Relaxed structures: Ta4GaGeC2

Films of Ta4GaGeC2 with (11-20) faces were cut to different thicknesses. Each has the bulk's composition, and bare surfaces. Indices refer to the conventional cell of the ordered crystal (P-6m2). The in-plane lattice was held at the bulk's, and all atoms relaxed.

Ta4GaGeC2 (P-6m2), relaxed in PBEsol:
{"group": "P-6m2", "cell": {"a": 3.159, "c": 12.931}, "sites": [["C", "2i", "2/3", "1/3", 0.2543], ["Ga", "1a", 0, 0, 0], ["Ge", "1d", "1/3", "2/3", 0.5], ["Ta", "2g", 0, 0, 0.3464], ["Ta", "2h", "1/3", "2/3", 0.1632]]}

The (11-20) surface of Ta4GaGeC2 (P-6m2), 4.7 Å film, relaxed in r2SCAN:
24
Lattice="12.8888 0 0 0 5.5203 0 0 0 16.1586" pbc="T T F"
Ge 6.444 1.299 6.245
Ta 4.331 2.817 6.535
Ta 8.558 2.817 6.535
Ta 2.259 0.86 6.624
Ta 10.63 0.86 6.624
C 3.33 4.624 6.572
C 9.559 4.624 6.572
Ga 0 2.405 6.662
Ga 0 0.003 8.079
Ta 4.67 0.026 8.079
Ta 8.219 0.026 8.079
C 3.358 1.851 8.079
C 9.53 1.851 8.079
Ge 6.444 3.463 8.079
Ta 2.058 3.686 8.079
Ta 10.831 3.686 8.079
Ta 2.259 0.86 9.535
Ta 10.63 0.86 9.535
Ga 0 2.405 9.497
Ta 4.331 2.817 9.623
Ta 8.558 2.817 9.623
C 3.33 4.624 9.586
C 9.559 4.624 9.586
Ge 6.444 1.299 9.913

The (11-20) surface of Ta4GaGeC2 (P-6m2), 4.7 Å film, relaxed in PBEsol:
24
Lattice="12.9313 0 0 0 5.4711 0 0 0 16.1586" pbc="T T F"
Ge 6.466 1.252 6.271
Ta 4.362 2.79 6.547
Ta 8.569 2.79 6.547
Ta 2.256 0.852 6.638
Ta 10.676 0.852 6.638
C 3.349 4.585 6.575
C 9.582 4.585 6.575
Ga 0 2.426 6.669
Ta 4.675 0.031 8.079
Ta 8.256 0.031 8.079
C 3.373 1.831 8.079
C 9.558 1.831 8.079
Ge 6.466 3.44 8.079
Ta 2.092 3.648 8.079
Ta 10.839 3.648 8.079
Ga 0 5.456 8.079
Ta 2.256 0.852 9.521
Ta 10.676 0.852 9.521
Ga 0 2.426 9.49
Ta 4.362 2.79 9.612
Ta 8.569 2.79 9.612
C 3.349 4.585 9.584
C 9.582 4.585 9.584
Ge 6.466 1.252 9.887

The (11-20) surface of Ta4GaGeC2 (P-6m2), 6.3 Å film, relaxed in r2SCAN:
32
Lattice="12.8888 0 0 0 5.5203 0 0 0 17.7379" pbc="T T F"
Ge 6.444 1.302 6.247
Ta 4.312 2.819 6.478
Ta 8.577 2.819 6.478
Ta 2.27 0.872 6.638
Ta 10.619 0.872 6.638
C 3.311 4.613 6.558
C 9.578 4.613 6.558
Ga 0 2.397 7.04
Ga 0 5.364 7.841
Ge 6.444 3.578 7.855
Ta 4.634 0.03 8.042
Ta 8.255 0.03 8.042
C 3.427 1.887 8.117
C 9.462 1.887 8.117
Ta 2.159 3.7 8.163
Ta 10.729 3.7 8.163
Ta 2.159 0.939 9.575
Ta 10.729 0.939 9.575
C 3.427 4.647 9.621
C 9.462 4.647 9.621
Ta 4.634 2.79 9.696
Ta 8.255 2.79 9.696
Ge 6.444 0.818 9.883
Ga 0 2.604 9.897
Ga 0 5.157 10.698
Ta 2.27 3.632 11.1
Ta 10.619 3.632 11.1
C 3.311 1.853 11.18
C 9.578 1.853 11.18
Ta 4.312 0.058 11.26
Ta 8.577 0.058 11.26
Ge 6.444 4.062 11.491

The (11-20) surface of Ta4GaGeC2 (P-6m2), 6.3 Å film, relaxed in PBEsol:
32
Lattice="12.9313 0 0 0 5.4711 0 0 0 17.7379" pbc="T T F"
Ge 6.466 1.25 6.302
Ta 4.346 2.795 6.515
Ta 8.586 2.795 6.515
C 3.315 4.571 6.557
C 9.616 4.571 6.557
Ta 2.263 0.866 6.65
Ta 10.668 0.866 6.65
Ga 0 2.409 6.993
Ge 6.466 3.557 7.881
Ga 0 5.329 7.862
Ta 4.623 0.03 8.051
Ta 8.309 0.03 8.051
C 3.414 1.863 8.122
C 9.517 1.863 8.122
Ta 2.162 3.663 8.15
Ta 10.769 3.663 8.15
Ta 2.162 0.927 9.588
Ta 10.769 0.927 9.588
C 3.414 4.598 9.616
C 9.517 4.598 9.616
Ta 4.623 2.765 9.687
Ta 8.309 2.765 9.687
Ge 6.466 0.822 9.857
Ga 0 2.594 9.876
Ga 0 5.144 10.745
Ta 2.263 3.601 11.087
Ta 10.668 3.601 11.087
Ta 4.346 0.06 11.223
Ta 8.586 0.06 11.223
C 3.315 1.836 11.181
C 9.616 1.836 11.181
Ge 6.466 3.986 11.436

The (11-20) surface of Ta4GaGeC2 (P-6m2), 7.9 Å film, relaxed in r2SCAN:
40
Lattice="12.8888 0 0 0 5.5203 0 0 0 19.3172" pbc="T T F"
Ge 6.444 1.337 6.196
Ta 4.271 2.81 6.479
Ta 8.617 2.81 6.479
C 3.265 4.619 6.531
C 9.624 4.619 6.531
Ta 2.171 0.855 6.643
Ta 10.717 0.855 6.643
Ga 0 2.507 6.693
Ge 6.444 3.573 7.81
Ta 4.608 0.017 7.988
Ta 8.281 0.017 7.988
Ga 0 0.001 8.088
C 3.353 1.832 8.095
C 9.536 1.832 8.095
Ta 2.109 3.672 8.107
Ta 10.779 3.672 8.107
Ta 2.21 0.901 9.659
Ge 6.444 0.915 9.659
Ta 10.679 0.901 9.659
Ga 0 2.625 9.659
Ta 4.529 2.762 9.659
Ta 8.36 2.762 9.659
C 3.41 4.623 9.659
C 9.479 4.623 9.659
Ga 0 0.001 11.23
C 3.353 1.832 11.222
C 9.536 1.832 11.222
Ta 2.109 3.672 11.211
Ta 10.779 3.672 11.211
Ta 4.608 0.017 11.329
Ta 8.281 0.017 11.329
Ge 6.444 3.573 11.508
Ga 0 2.507 12.624
Ta 2.171 0.855 12.675
Ta 10.717 0.855 12.675
Ta 4.271 2.81 12.838
Ta 8.617 2.81 12.838
C 3.265 4.619 12.787
C 9.624 4.619 12.787
Ge 6.444 1.337 13.122

The (11-20) surface of Ta4GaGeC2 (P-6m2), 7.9 Å film, relaxed in PBEsol:
40
Lattice="12.9313 0 0 0 5.4711 0 0 0 19.3172" pbc="T T F"
Ge 6.466 1.273 6.276
Ta 4.313 2.787 6.52
Ta 8.618 2.787 6.52
C 3.284 4.578 6.539
C 9.648 4.578 6.539
Ta 2.172 0.842 6.66
Ta 10.76 0.842 6.66
Ga 0 2.505 6.716
Ge 6.466 3.554 7.843
Ta 4.598 0.016 8.022
Ta 8.333 0.016 8.022
C 3.348 1.815 8.102
C 9.584 1.815 8.102
Ta 2.122 3.645 8.111
Ta 10.809 3.645 8.111
Ga 0 5.456 8.075
Ta 2.193 0.898 9.659
Ge 6.466 0.916 9.659
Ta 10.738 0.898 9.659
Ga 0 2.643 9.659
Ta 4.52 2.739 9.659
Ta 8.412 2.739 9.659
C 3.39 4.581 9.659
C 9.541 4.581 9.659
C 3.348 1.815 11.215
C 9.584 1.815 11.215
Ta 2.122 3.645 11.207
Ta 10.809 3.645 11.207
Ga 0 5.456 11.242
Ta 4.598 0.016 11.295
Ta 8.333 0.016 11.295
Ge 6.466 3.554 11.475
Ga 0 2.505 12.601
Ta 2.172 0.842 12.657
Ta 10.76 0.842 12.657
Ta 4.313 2.787 12.797
Ta 8.618 2.787 12.797
C 3.284 4.578 12.778
C 9.648 4.578 12.778
Ge 6.466 1.273 13.041
